Computed properties of CaRhAs (P42/mmc)

This crystal was modelled from CaRhN (P42/mmc) by replacing N by As.

We optimised the atoms and lattice with plane-wave r2SCAN in VASP, keeping the symmetry. We then ran the hybrid HSE06 (VASP) on the result. For comparison we relaxed it with PBEsol (VASP) and the machine-learned potential SevenNet-l3i5.

Computing times, on virtual CPUs of a shared Intel Xeon server
Method | k-points | One run
r2SCAN (VASP) | 9×9×5 | not given
PBEsol (VASP) | 9×9×5 | not given
TPSS (VASP) | 9×9×5 | not given
r2SCAN-L (VASP) | 9×9×5 | not given
HSE06 (VASP) | 8×8×4 | not given
SevenNet-l3i5 | n/a | under 1 s on 1 CPU
PBEsol+DMFT (w2dynamics) | 8×8×6 | 7.1 min on 8 CPUs
One run is the wall time to compute the 6-atom cell from scratch, at fixed geometry with those k-points, plus any analysis of its bands, orbitals and charges, which differs between methods. HSE06 (VASP) takes its exact exchange from every second k-point along each axis. DMFT's k-points and times are for primitive cells, which can have fewer atoms, and one run covers its bands and all the iterations of its loop.

A machine-learned potential finds that this structure, once disturbed, distorts and gains at least 373 meV per atom. Optical values are for the mean permittivity over polarisations, from direct transitions, broadened by 0.1 eV or more, and lack excitons, local fields and phonons. They have a k-mesh of their own (16×16×8), which can leave them a few per cent off. Free electrons have Gaussian fillings of 0.2 eV here, and an assumed damping of 0.1 eV. In tests on known metals, the reflectance of orange or red light was typically 5 points off, but up to 30 in coloured ones such as copper and gold. In tests on known crystals, the index and extinction at 193 nm were typically 0.1 off, and at times 0.6. HSE06 tends to make a metal's bands too wide and its moments too large, so a GGA is often nearer to measurement. The density of states is a broadened average over interpolated bands, and can be 20% or more from the value at the Fermi level itself.

Property | r2SCAN | HSE06 | PBEsol | SevenNet-l3i5
Formation energy (eV/atom) | −0.406 | n/a | −0.236 | −0.323
Volume per atom (Å³) | 25.07 | n/a | 23.97 | 26.80
Reflectance at 589 nm (%) | 56.1 | n/a | 55.8 | n/a
Refractive index at 589 nm | 1.05 | n/a | 1.20 | n/a
Extinction coefficient at 193 nm | 1.43 | n/a | 1.54 | n/a
Density of states at E_F (states/eV per atom) | 0.64 | 0.41 | 0.66 | n/a
Highest phonon at Γ (cm⁻¹) | n/a | n/a | 390 | 376

It has no band gap in r2SCAN, and the states at the Fermi level are mainly Rh d. It has none in HSE06 either. Dynamical mean-field theory (PBEsol+DMFT in w2dynamics; U = 4.5 eV and J = 0.67 eV on Rh d; a static U of 2 eV on As p) describes the paramagnet at 600 K. Such results depend on U and J, and some true Mott insulators stay metals. The paramagnet is a Fermi liquid. It has a mass enhancement of 1.2 and no large unscreened d moment.

At 0 K, PBEsol finds it unstable, with imaginary vibration at the zone centre (down to 111i cm⁻¹).

The crystal is tetragonal (P42/mmc). Its primitive cell in extended XYZ format, in Å:
6
Lattice="4.5386 0 0 0 4.5386 0 0 0 7.3025" pbc="T T T"
As 0 2.269 0
As 2.269 0 3.651
Ca 0 0 1.826
Ca 0 0 5.477
Rh 2.269 2.269 0
Rh 2.269 2.269 3.651